Relaxed structures: NiGe

In NiGe, a fraction x of the Ni atoms was replaced by Pd. Every composition used one cell of 16 atoms with 8 of these sites, and the atoms and the lattice relaxed.

NiGe (Pnma), relaxed in r2SCAN:
{"group": "Pnma", "cell": {"a": 5.32, "b": 3.446, "c": 5.798}, "sites": [["Ge", "4c", 0.1904, 0.25, 0.5859], ["Ni", "4c", 0.005, 0.25, 0.1921]]}

Ni3PdGe4 (Cc), relaxed in PBEsol:
{"group": "Cc", "cell": {"a": 6.972, "b": 10.85, "c": 6.802, "beta": 120.65}, "sites": [["Ge", "4a", 0.0396, 0.2177, 0.5954], ["Ge", "4a", 0.047, 0.2757, 0.0784], ["Ge", "4a", 0.1967, 0.0312, 0.4066], ["Ge", "4a", 0.2154, 0.4643, 0.9182], ["Ni", "4a", 0.3449, 0.1267, 0.191], ["Ni", "4a", 0.3457, 0.3727, 0.6884], ["Ni", "4a", 0.3981, 0.3799, 0.3093], ["Pd", "4a", 0.4127, 0.1215, 0.8127]]}

NiPdGe2 (Pmn21), relaxed in r2SCAN:
{"group": "Pmn2_1", "cell": {"a": 3.521, "b": 5.56, "c": 6.047}, "sites": [["Ge", "2a", 0, 0.444, 0.0821], ["Ge", "2a", 0, 0.9275, 0.4143], ["Ni", "2a", 0, 0.2513, 0.6932], ["Pd", "2a", 0, 0.7588, 0.8104]]}

NiPd3Ge4 (Cc), relaxed in PBEsol:
{"group": "Cc", "cell": {"a": 7.067, "b": 11.298, "c": 7.031, "beta": 119.99}, "sites": [["Ge", "4a", 0.2818, 0.0329, 0.5754], ["Ge", "4a", 0.3005, 0.4721, 0.0872], ["Ge", "4a", 0.4537, 0.2179, 0.4228], ["Ge", "4a", 0.4628, 0.2867, 0.9105], ["Ni", "4a", 0.1001, 0.1236, 0.1914], ["Pd", "4a", 0.0899, 0.3772, 0.6893], ["Pd", "4a", 0.1546, 0.13, 0.8134], ["Pd", "4a", 0.1566, 0.3723, 0.3101]]}
